Relaxed structures: HfTh3Pd12

One point defect at a time was put into HfTh3Pd12: Th vacancy (site 1 of 2); H interstitial. The perfect cell has 32 atoms. Its lattice was held, and the atoms relaxed.

HfTh3Pd12 (P-3m1), relaxed in r2SCAN+D3(BJ)-ATM:
{"group": "P-3m1", "cell": {"a": 5.799, "c": 9.681}, "sites": [["Hf", "1b", 0, 0, 0.5], ["Pd", "3e", 0, 0.5, 0], ["Pd", "3f", 0, 0.5, 0.5], ["Pd", "6i", 0.1709, 0.3418, 0.7418], ["Th", "1a", 0, 0, 0], ["Th", "2d", "1/3", "2/3", 0.2552]]}

A neutral Th vacancy (site 1 of 2) in HfTh3Pd12 (P-3m1), 32-atom cell, relaxed in r2SCAN:
{"group": "P3m1", "cell": {"a": 5.816, "c": 19.431}, "sites": [["Hf", "1a", 0, 0, 0.259], ["Hf", "1a", 0, 0, 0.7455], ["Pd", "3d", 0.0011, 0.5006, 0.0024], ["Pd", "3d", 0.0013, 0.5006, 0.7479], ["Pd", "3d", 0.1708, 0.3416, 0.8705], ["Pd", "3d", 0.1714, 0.3428, 0.3709], ["Pd", "3d", 0.34, 0.17, 0.6264], ["Pd", "3d", 0.3421, 0.171, 0.1323], ["Pd", "3d", 0.5033, 0.0065, 0.4937], ["Pd", "3d", 0.5062, 0.0124, 0.2568], ["Th", "1a", 0, 0, 0.0034], ["Th", "1a", 0, 0, 0.4877], ["Th", "1b", "1/3", "2/3", 0.1407], ["Th", "1b", "1/3", "2/3", 0.616], ["Th", "1c", "2/3", "1/3", 0.8724]]}

A neutral Th vacancy (site 1 of 2) in HfTh3Pd12 (P-3m1), 32-atom cell, relaxed in PBEsol:
{"group": "P3m1", "cell": {"a": 5.767, "c": 19.226}, "sites": [["Hf", "1a", 0, 0, 0.2586], ["Hf", "1a", 0, 0, 0.7457], ["Pd", "3d", 0.0011, 0.5005, 0.0023], ["Pd", "3d", 0.0011, 0.5006, 0.748], ["Pd", "3d", 0.171, 0.3421, 0.8711], ["Pd", "3d", 0.1715, 0.3429, 0.3714], ["Pd", "3d", 0.3406, 0.1703, 0.6259], ["Pd", "3d", 0.3424, 0.1712, 0.1316], ["Pd", "3d", 0.5032, 0.0064, 0.4941], ["Pd", "3d", 0.5058, 0.0115, 0.2565], ["Th", "1a", 0, 0, 0.0034], ["Th", "1a", 0, 0, 0.4886], ["Th", "1b", "1/3", "2/3", 0.1396], ["Th", "1b", "1/3", "2/3", 0.6163], ["Th", "1c", "2/3", "1/3", 0.8728]]}

A neutral H interstitial in HfTh3Pd12 (P-3m1), 32-atom cell, relaxed in r2SCAN:
{"group": "P3m1", "cell": {"a": 5.816, "c": 19.431}, "sites": [["H", "1b", "1/3", "2/3", 0.0355], ["Hf", "1c", "2/3", "1/3", 0.2546], ["Hf", "1c", "2/3", "1/3", 0.7516], ["Pd", "3d", 0.0029, 0.5014, 0.1341], ["Pd", "3d", 0.0084, 0.5042, 0.6314], ["Pd", "3d", 0.1634, 0.3268, 0.0022], ["Pd", "3d", 0.1661, 0.3321, 0.7513], ["Pd", "3d", 0.1667, 0.3333, 0.5028], ["Pd", "3d", 0.1672, 0.3343, 0.2544], ["Pd", "3d", 0.3247, 0.1623, 0.3745], ["Pd", "3d", 0.3262, 0.1631, 0.8727], ["Th", "1a", 0, 0, 0.1341], ["Th", "1a", 0, 0, 0.6292], ["Th", "1b", "1/3", "2/3", 0.3766], ["Th", "1b", "1/3", "2/3", 0.8712], ["Th", "1c", "2/3", "1/3", 0.0014], ["Th", "1c", "2/3", "1/3", 0.503]]}

A neutral H interstitial in HfTh3Pd12 (P-3m1), 32-atom cell, relaxed in PBEsol:
{"group": "P3m1", "cell": {"a": 5.767, "c": 19.226}, "sites": [["H", "1b", "1/3", "2/3", 0.0459], ["Hf", "1c", "2/3", "1/3", 0.2544], ["Hf", "1c", "2/3", "1/3", 0.7514], ["Pd", "3d", 0.0036, 0.5018, 0.1328], ["Pd", "3d", 0.0087, 0.5043, 0.6307], ["Pd", "3d", 0.1646, 0.3293, 0.002], ["Pd", "3d", 0.1661, 0.3323, 0.7512], ["Pd", "3d", 0.1667, 0.3333, 0.5025], ["Pd", "3d", 0.1671, 0.3342, 0.254], ["Pd", "3d", 0.3244, 0.1622, 0.3745], ["Pd", "3d", 0.3256, 0.1628, 0.873], ["Th", "1a", 0, 0, 0.1331], ["Th", "1a", 0, 0, 0.6287], ["Th", "1b", "1/3", "2/3", 0.3765], ["Th", "1b", "1/3", "2/3", 0.8718], ["Th", "1c", "2/3", "1/3", 0.0008], ["Th", "1c", "2/3", "1/3", 0.5027]]}

A neutral H interstitial in HfTh3Pd12 (P-3m1), 32-atom cell, relaxed in r2SCAN+D3(BJ)-ATM:
{"group": "P3m1", "cell": {"a": 5.799, "c": 19.363}, "sites": [["H", "1b", "1/3", "2/3", 0.0372], ["Hf", "1c", "2/3", "1/3", 0.2546], ["Hf", "1c", "2/3", "1/3", 0.7516], ["Pd", "3d", 0.003, 0.5015, 0.1338], ["Pd", "3d", 0.0083, 0.5042, 0.6313], ["Pd", "3d", 0.1636, 0.3272, 0.0022], ["Pd", "3d", 0.1661, 0.3321, 0.7513], ["Pd", "3d", 0.1667, 0.3333, 0.5028], ["Pd", "3d", 0.1672, 0.3343, 0.2543], ["Pd", "3d", 0.3248, 0.1624, 0.3745], ["Pd", "3d", 0.3261, 0.1631, 0.8728], ["Th", "1a", 0, 0, 0.134], ["Th", "1a", 0, 0, 0.6291], ["Th", "1b", "1/3", "2/3", 0.3765], ["Th", "1b", "1/3", "2/3", 0.8713], ["Th", "1c", "2/3", "1/3", 0.0013], ["Th", "1c", "2/3", "1/3", 0.503]]}
